Relaxed structures: Sn4SiGe5

In Sn4SiGe5, every Sn atom was replaced by Ta, W, Pt or Pb. Each began in the structure of Sn4SiGe5, and the atoms and the lattice relaxed within its symmetry.

W4SiGe5 (Imm2), unstable to distortion according to a learned potential, relaxed in PBE:
{"group": "Imm2", "cell": {"a": 2.667, "b": 4.605, "c": 34.03}, "sites": [["Ge", "2a", 0, 0, 0.0396], ["Ge", "2a", 0, 0, 0.2396], ["Ge", "2a", 0, 0, 0.441], ["Ge", "2b", 0, 0.5, 0.6107], ["Ge", "2b", 0, 0.5, 0.8103], ["Si", "2a", 0, 0, 0.6436], ["W", "2a", 0, 0, 0.8416], ["W", "2b", 0, 0.5, 0.008], ["W", "2b", 0, 0.5, 0.2064], ["W", "2b", 0, 0.5, 0.4092]]}

Pt4SiGe5 (Imm2), unstable to distortion according to a learned potential, relaxed in PBE:
{"group": "Imm2", "cell": {"a": 3.81, "b": 4.249, "c": 27.822}, "sites": [["Ge", "2a", 0, 0, 0.0449], ["Ge", "2a", 0, 0, 0.2543], ["Ge", "2a", 0, 0, 0.4482], ["Ge", "2b", 0, 0.5, 0.2022], ["Ge", "2b", 0, 0.5, 0.3974], ["Pt", "2a", 0, 0, 0.6492], ["Pt", "2b", 0, 0.5, 0.0031], ["Pt", "2b", 0, 0.5, 0.5972], ["Pt", "2b", 0, 0.5, 0.8084], ["Si", "2a", 0, 0, 0.8452]]}

Pb4SiGe5 (Imm2), relaxed in PBE:
{"group": "Imm2", "cell": {"a": 4.32, "b": 4.422, "c": 32.35}, "sites": [["Ge", "2a", 0, 0, 0.0616], ["Ge", "2a", 0, 0, 0.2453], ["Ge", "2a", 0, 0, 0.4572], ["Ge", "2b", 0, 0.5, 0.6042], ["Ge", "2b", 0, 0.5, 0.7878], ["Pb", "2a", 0, 0, 0.8398], ["Pb", "2b", 0, 0.5, 0.0103], ["Pb", "2b", 0, 0.5, 0.1936], ["Pb", "2b", 0, 0.5, 0.4064], ["Si", "2a", 0, 0, 0.6438]]}

Pt4SiGe5 (Imm2), held on the lattice of Sn4SiGe5, relaxed in r2SCAN (doubtful: a control may not isolate what it is meant to, or may not be quite as described):
{"group": "Imm2", "cell": {"a": 4.246, "b": 4.251, "c": 30.203}, "sites": [["Ge", "2a", 0, 0, 0.0418], ["Ge", "2a", 0, 0, 0.2047], ["Ge", "2a", 0, 0, 0.4637], ["Ge", "2b", 0, 0.5, 0.5888], ["Ge", "2b", 0, 0.5, 0.8427], ["Pt", "2a", 0, 0, 0.8793], ["Pt", "2b", 0, 0.5, 0.0009], ["Pt", "2b", 0, 0.5, 0.1688], ["Pt", "2b", 0, 0.5, 0.4255], ["Si", "2a", 0, 0, 0.6338]]}

Pt4SiGe5 (Imm2), held on the lattice of Sn4SiGe5, relaxed in PBE (doubtful: a control may not isolate what it is meant to, or may not be quite as described):
{"group": "Imm2", "cell": {"a": 4.294, "b": 4.315, "c": 30.623}, "sites": [["Ge", "2a", 0, 0, 0.5882], ["Ge", "2a", 0, 0, 0.8462], ["Ge", "2b", 0, 0.5, 0.0411], ["Ge", "2b", 0, 0.5, 0.2014], ["Ge", "2b", 0, 0.5, 0.4643], ["Pt", "2a", 0, 0, 0.0011], ["Pt", "2a", 0, 0, 0.1663], ["Pt", "2a", 0, 0, 0.4269], ["Pt", "2b", 0, 0.5, 0.882], ["Si", "2b", 0, 0.5, 0.6325]]}
